Relaxed structures: InN

Films of InN with (10-10) faces were cut to different thicknesses. Each has the bulk's composition, and bare surfaces. The in-plane lattice was held at the bulk's, and all atoms relaxed.

The (10-10) surface of InN (P63mc), 6.2 Å film, relaxed in r2SCAN (VASP):
8
Lattice="3.5513 0 0 0 5.7279 0 0 0 17.1369" pbc="T T F"
N 1.776 3.588 6.506
In 1.776 5.606 6.861
In 0 2.885 7.351
N 0 0.752 7.573
N 0 3.615 9.564
In 0 0.022 9.786
In 1.776 2.742 10.276
N 1.776 0.724 10.631

The (10-10) surface of InN (P63mc), 9.3 Å film, relaxed in r2SCAN (VASP):
12
Lattice="3.5513 0 0 0 5.7279 0 0 0 20.2396" pbc="T T F"
N 1.776 3.558 6.529
In 1.776 5.582 6.819
In 0 2.896 7.445
N 0 0.74 7.566
N 0 3.584 9.586
In 0 0.021 9.687
In 1.776 2.885 10.553
N 1.776 0.72 10.654
N 1.776 3.604 12.674
In 1.776 0.032 12.795
In 0 2.718 13.421
N 0 0.694 13.711

The (10-10) surface of InN (P63mc), 12.4 Å film, relaxed in r2SCAN (VASP):
16
Lattice="3.5513 0 0 0 5.7279 0 0 0 23.3423" pbc="T T F"
N 1.776 3.547 6.547
In 1.776 5.572 6.825
In 0 2.893 7.476
N 0 0.733 7.577
N 0 3.57 9.608
In 0 0.005 9.681
In 1.776 2.894 10.612
N 1.776 0.718 10.657
In 1.776 0.03 12.73
N 1.776 3.582 12.685
N 0 0.706 13.735
In 0 2.869 13.661
N 0 3.597 15.765
In 0 0.029 15.866
In 1.776 2.708 16.518
N 1.776 0.684 16.795
